Monoclinic YSc2Al3N6 from first principles

YSc2Al3N6 was derived from ScInN2 (P4/mmm; itself made from ScN by substitution) by replacing 33.3% of the Sc by Y in an ordered pattern, then replacing In by Al.

The geometry is from PBEsol (VASP, 520 eV cutoff) under symmetry constraints. Single-point runs followed with the hybrid HSE06 (VASP). Values from the machine-learned potential PET-OMAD-S follow a separate relaxation.

Computing times, on virtual CPUs of a shared server
Method | k-points | One run
PBEsol (VASP) | 6×6×4 | 3.7 min on 2 CPUs
HSE06 (VASP) | 3×3×2 | 5.4 min on 8 CPUs
PET-OMAD-S | n/a | under 1 s on 1 CPU
One run is the wall time to compute the 12-atom cell from scratch, at fixed geometry with those k-points, plus any analysis of its bands, orbitals and charges, which differs between methods.

A machine-learned potential finds that this structure, once disturbed, distorts and gains at least 81 meV per atom. Relaxed with PBEsol (Quantum ESPRESSO) in place of PBEsol (VASP), this cell has proportions that differ by 2%, so its geometry is uncertain.

Property | Method and value
Band gap (eV) | PBEsol gives 0.60, HSE06 gives 1.83
Formation energy (eV/atom) | PBEsol gives −1.415, PET-OMAD-S gives −1.433
Volume per atom (Å³) | PBEsol gives 10.60, PET-OMAD-S gives 11.02
Harmonic-mean electron mass (m_e) | PBEsol gives 0.221

In PBEsol the gap is direct; the valence edge is mainly N p; the conduction edge is mainly Sc d and Y d. In Quantum ESPRESSO, PBEsol gives a volume per atom of 11.06 Å³ and a harmonic-mean electron mass of 0.293 m_e. Local-orbital PBE in the program CP2K disagrees on the harmonic-mean electron mass, giving 0.333 m_e.

At 0 K, PBEsol finds it unstable, with imaginary vibration at the zone centre (down to 201i cm⁻¹).

data_YSc2Al3N6
_symmetry_space_group_name_H-M 'C2/m'
_symmetry_Int_Tables_number 12
_cell_length_a 9.804
_cell_length_b 4.408
_cell_length_c 6.205
_cell_angle_alpha 90
_cell_angle_beta 108.45
_cell_angle_gamma 90
loop_
_atom_site_label
_atom_site_fract_x
_atom_site_fract_y
_atom_site_fract_z
N1 0.8278 0 0.1714
N2 0 0.5 0.5
N3 0.1706 0 0.3439
N4 0 0.5 0
Y1 0 0 0
Sc1 0.3334 0 0.6632
Al1 0.3329 0 0.1714
Al2 0 0 0.5